Relaxed structures: TaNiAl2

Films of TaNiAl2 with (100) faces were cut to different thicknesses. Each has the bulk's composition, and bare surfaces. The in-plane lattice was held at the bulk's, and all atoms relaxed.

The (100) surface of TaNiAl2 (I-4m2), 3.8 Å film, relaxed in PBE (VASP):
8
Lattice="3.8085 0 0 0 8.1719 0 0 0 14.9044" pbc="T T F"
Al 0 5.838 6.042
Al 1.904 0.559 6.508
Ta 1.904 3.748 6.72
Ni 0 2.113 7.279
Ni 1.904 6.199 7.625
Ta 0 7.834 8.184
Al 0 4.644 8.397
Al 1.904 1.752 8.863

The (100) surface of TaNiAl2 (I-4m2), 5.7 Å film, relaxed in PBE (VASP):
12
Lattice="3.8085 0 0 0 8.1719 0 0 0 16.8088" pbc="T T F"
Al 1.904 0.336 6.4
Ta 1.904 3.909 6.53
Ni 0 2.025 6.645
Al 0 6.026 6.599
Al 1.904 2.024 8.404
Al 0 3.999 8.404
Ni 1.904 6.172 8.404
Ta 0 8.159 8.404
Ni 0 2.025 10.163
Al 0 6.026 10.209
Ta 1.904 3.909 10.278
Al 1.904 0.336 10.409

The (100) surface of TaNiAl2 (I-4m2), 7.6 Å film, relaxed in PBE (VASP):
16
Lattice="3.8085 0 0 0 8.1719 0 0 0 18.7132" pbc="T T F"
Al 1.904 0.813 6.281
Al 0 5.926 6.479
Ta 1.904 3.867 6.579
Ni 0 2.252 6.867
Ta 0 8.095 8.086
Ni 1.904 5.774 8.311
Al 0 3.948 8.617
Al 1.904 2.011 8.67
Al 0 6.097 10.043
Al 1.904 8.034 10.097
Ni 0 1.688 10.402
Ta 1.904 4.009 10.628
Ni 1.904 6.338 11.847
Ta 0 7.953 12.134
Al 1.904 1.84 12.235
Al 0 4.899 12.432
